Trigonal Na4CrNi3O8 from first principles

The starting structure is that of LiNiO2 (C2/m), with the Ni on one of its sites replaced by Cr, and Li replaced by Na.

VASP relaxed the atoms and the lattice in PBE+U, with PBE PAW potentials (O, Na_pv, Cr_pv, Ni_pv), a 520 eV cutoff, Gaussian smearing of 0.05 eV, U = 3.7 eV on Cr d, U = 6.2 eV on Ni d and 5×5×5 k-points along the computed cell's own vectors. r2SCAN was run once at that geometry, with no U, from the same starting spins. Its potential for Cr has the 3p shell in the core. The spins are collinear and spin–orbit coupling is left out, so no moment has an orbital part. An atom's moment is the part within a sphere round it, so the atoms' moments needn't add up to the cell's. In a test, such moments on V to Ni lay typically 0.2 to 0.4 μB from measured ordered moments. In a test, a search of spin orders like the one below ended with antiparallel spins for three in four known antiferromagnets, and with parallel ones for seven in eight ferromagnets.

Computing times, on virtual CPUs of a shared server
Method | k-points | Work | Runs | Total CPU time
PBE+U (VASP) | 5×5×5 | 1 cell of 16 atoms, relaxed | 18 | 16 h
r2SCAN (VASP) | 5×5×5 | 1 cell of 16 atoms, fixed geometry | 1 | 42 min
A total includes any relaxation, mostly from another method's geometry, and further runs for band edges, spin states, other properties or references, whose cells and meshes can differ.

In a metal, r2SCAN tends to overstate moments. The PBE+U formation energy is against the pure elements, each relaxed by the same method but with no U on Cr or Ni. It includes the fitted corrections of Wang et al. (2021) that the Materials Project uses: −0.687 eV for each O, −1.999 eV for each Cr and −2.541 eV for each Ni. In a test on known compounds, such values lay typically 0.05 eV per atom from measured enthalpies, and over 0.18 in one case of ten. It doesn't show whether the crystal is stable against other compounds.

The crystal is trigonal (R-3m). Its 16-atom cell in POSCAR format:
Na4CrNi3O8
1.0
5.2889 -3.0987 0.0746
5.2889 3.0987 0.0746
-3.545 0 5.0013
O Na Cr Ni
8 4 1 3
Direct
0.2258 0.2258 0.7043
0.2043 0.7742 0.7258
0.2302 0.2302 0.2698
0.2258 0.7957 0.2742
0.7742 0.2043 0.7258
0.7698 0.7698 0.7302
0.7957 0.2258 0.2742
0.7742 0.7742 0.2957
0.5 0.5 0
0.5 0.5 0.5
0.5 0 0
0 0.5 0
0 0 0.5
0 0 0
0.5 0 0.5
0 0.5 0.5

Spin moments in μB, in the same order of atoms:
PBE+U: −0.08 −0.08 −0.23 −0.08 −0.08 −0.23 −0.08 −0.08 0.00 0.00 0.00 0.00 2.26 1.60 1.60 1.60
r2SCAN: 0.02 0.02 −0.09 0.02 0.02 −0.09 0.02 0.02 0.00 0.00 0.00 0.00 2.25 1.25 1.25 1.25

Property | Method and value
Net spin moment of the 16-atom cell | PBE+U gives 6.00 μB, r2SCAN gives 6.00 μB
Formation energy | PBE+U gives −1.564 eV/atom
Volume | PBE+U gives 10.35 Å³ per atom

In PBE+U the state given has parallel spins, and no gap or one of under 0.1 eV. Its spins started with sizes of 4 μB on Cr and 3 μB on Ni. The crystal was first relaxed from a start with parallel spins, and two other patterns of signs were then tried at that geometry. The first state is the one given. The nearest other had antiparallel spins that don't cancel, with a net moment of 3.34 μB for this cell, and lay 47 meV per atom of Cr or Ni above it. An order that wasn't tried may lie lower. The relaxation kept the symmetry of the atoms and their starting spins. Any distortions of under 0.02 Å were then averaged out. The crystal started in the space group C2/m and ended in R-3m.